Relaxed structures: SrH2

In SrH2, every Sr atom was replaced by Cd, Ba or Pb. Each began in the structure of SrH2, and the atoms and the lattice relaxed within its symmetry.

CdH2 (Fm-3m), unstable to distortion according to a learned potential, relaxed in r2SCAN (VASP):
{"group": "Fm-3m", "cell": {"a": 5.064}, "sites": [["Cd", "4a", 0, 0, 0], ["H", "8c", 0.25, 0.25, 0.25]]}

BaH2 (Fm-3m), relaxed in r2SCAN (VASP):
{"group": "Fm-3m", "cell": {"a": 6.36}, "sites": [["Ba", "4a", 0, 0, 0], ["H", "8c", 0.25, 0.25, 0.25]]}

PbH2 (Fm-3m), unstable to distortion according to a learned potential, relaxed in r2SCAN (VASP):
{"group": "Fm-3m", "cell": {"a": 5.611}, "sites": [["H", "8c", 0.25, 0.25, 0.25], ["Pb", "4a", 0, 0, 0]]}

BaH2 (Fm-3m), held on the lattice of SrH2, relaxed in r2SCAN (VASP):
{"group": "Fm-3m", "cell": {"a": 5.86}, "sites": [["Ba", "4a", 0, 0, 0], ["H", "8c", 0.25, 0.25, 0.25]]}
